Crystal record: DyNi4As2 (P42/mnm)

The starting structure is Materials Project mp-11340.

VASP relaxed the atoms and the lattice in PBE, with PBE PAW potentials (Ni_pv, As, Dy_3), a 520 eV cutoff, Gaussian smearing of 0.1 eV and 4×4×7 k-points along the computed cell's own vectors. The spins are collinear and spin–orbit coupling is left out, so no moment has an orbital part. An atom's moment is the part within a sphere round it, so the atoms' moments needn't add up to the cell's.

Computing times, on virtual CPUs of a shared server
Method | k-points | Work | Runs | Total CPU time
PBE (VASP) | 4×4×7 | 1 cell of 14 atoms, relaxed | 5 | 7 h
A total includes any relaxation, mostly from another method's geometry, and further runs for band edges, spin states, other properties or references, whose cells and meshes can differ.

The 4f electrons of Dy are frozen in the core, as in Dy³⁺, so no computed moment includes theirs. By Hund's rules the free ion has 10 μB, from spin and orbit together, and a crystal's field can lower that. The PBE formation energy is against the pure elements, each relaxed by the same method, and has no fitted corrections. In a test on known compounds, such values lay typically 0.05 eV per atom from measured enthalpies, and over 0.18 in one case of ten. It doesn't show whether the crystal is stable against other compounds.

Property | Method and value
Net spin moment of the 14-atom cell, without the 4f electrons of Dy | PBE gives 0.00 μB
Formation energy | PBE gives −0.628 eV/atom
Volume | PBE gives 14.11 Å³ per atom

In PBE the state given has no atom with a moment of 0.1 μB or more, and no gap or one of under 0.1 eV. Its spins started with sizes of 1.5 μB on Ni. The crystal was first relaxed from a start with parallel spins, and two other patterns of signs were then tried at that geometry. Both ended with much the same moments as the first. An order that wasn't tried may lie lower. The relaxation kept the symmetry of the atoms and their starting spins. Any distortions of under 0.02 Å were then averaged out.

The crystal is tetragonal (P42/mnm). Its 14-atom cell in fractional coordinates:
a, b, c = 7.229, 7.229, 3.78 Å; α, β, γ = 90°, 90°, 90°
Ni 0.4114 0.8462 0.5
Ni 0.6538 0.9114 0
Ni 0.0886 0.3462 0
Ni 0.1538 0.5886 0.5
Ni 0.8462 0.4114 0.5
Ni 0.3462 0.0886 0
Ni 0.5886 0.1538 0.5
Ni 0.9114 0.6538 0
As 0.7182 0.7182 0.5
As 0.2818 0.2818 0.5
As 0.2182 0.7818 0
As 0.7818 0.2182 0
Dy 0.5 0.5 0
Dy 0 0 0.5

Spin moments in μB, without the 4f electrons of Dy, in the same order of atoms:
PBE: 0.00 0.00 0.00 0.00 0.00 0.00 0.00 0.00 0.00 0.00 0.00 0.00 0.00 0.00

The measured lattice constant a is 7.239 Å (Jeitschko et al., 1990), while PBE gives 7.229 Å. The measured lattice constant c is 3.76 Å (Jeitschko et al., 1990), while PBE gives 3.780 Å.